Crystal record: SrSnS3 (R-3)

The starting structure is a calculated one from the Alexandria database (agm002182511).

Structure relaxed by r2SCAN in our DFT code. Relaxed separately: the hybrid HSE06 (our DFT code), PBEsol (our DFT code) and the machine-learned potential MACE-MPA-0+D3(BJ).

Computing times, on virtual CPUs of a shared AMD EPYC server
Method | k-points | One run
r2SCAN (our DFT code) | 5×5×5 | 66 s on 1 CPU
r2SCAN (GPAW) | 5×5×5 | not given
PBEsol (our DFT code) | 5×5×5 | 31 s on 1 CPU
r2SCAN+rVV10 (our DFT code) | 5×5×5 | 39 s on 1 CPU
MS0 (VASP) | 5×5×5 | not given
HSE06 (our DFT code) | 5×5×5 | 76 s on 4 CPUs
HSEsol (our DFT code) | 3×3×3 | 55 s on 1 CPU
MACE-MPA-0+D3(BJ) | n/a | under 1 s on 1 CPU
One run is the wall time to compute the 10-atom cell from scratch, at fixed geometry with those k-points, plus any analysis of its bands, orbitals and charges, which differs between methods.

The formation energy's elemental references include the S8 molecule.

Band gap (eV): r2SCAN gives 2.04, HSE06 gives 2.57, PBEsol gives 1.59
Formation energy (eV/atom): r2SCAN gives −1.244, HSE06 gives −1.135, PBEsol gives −1.087, MACE-MPA-0+D3(BJ) gives −1.185
Volume per atom (Å³): r2SCAN gives 26.01, HSE06 gives 25.85, PBEsol gives 25.43, MACE-MPA-0+D3(BJ) gives 25.41
Bulk modulus (GPa): PBEsol gives 55, MACE-MPA-0+D3(BJ) gives 56
Harmonic-mean electron mass (m_e): r2SCAN gives 0.346, PBEsol gives 0.281
Harmonic-mean hole mass (m_e): PBEsol gives 1.29
Shear modulus (GPa): PBEsol gives 18, MACE-MPA-0+D3(BJ) gives 18
Debye temperature from elasticity (K): PBEsol gives 244, MACE-MPA-0+D3(BJ) gives 240

In r2SCAN the gap is indirect; the valence edge is mainly S p; the conduction edge is mainly Sn s and S p.

At 0 K, PBEsol finds no imaginary vibration at the zone centre.

Trigonal, R-3 (No. 148, hexagonal axes), with a = 6.809 Å, c = 19.434 Å
S 18f (0.0488, 0.3211, 0.2571)
Sr 6c (0, 0, 0.1384)
Sn 6c (0, 0, 0.3393)

Sr has 6 S at 2.91 to 3.08 Å; Sn has 6 S at 2.57 to 2.59 Å.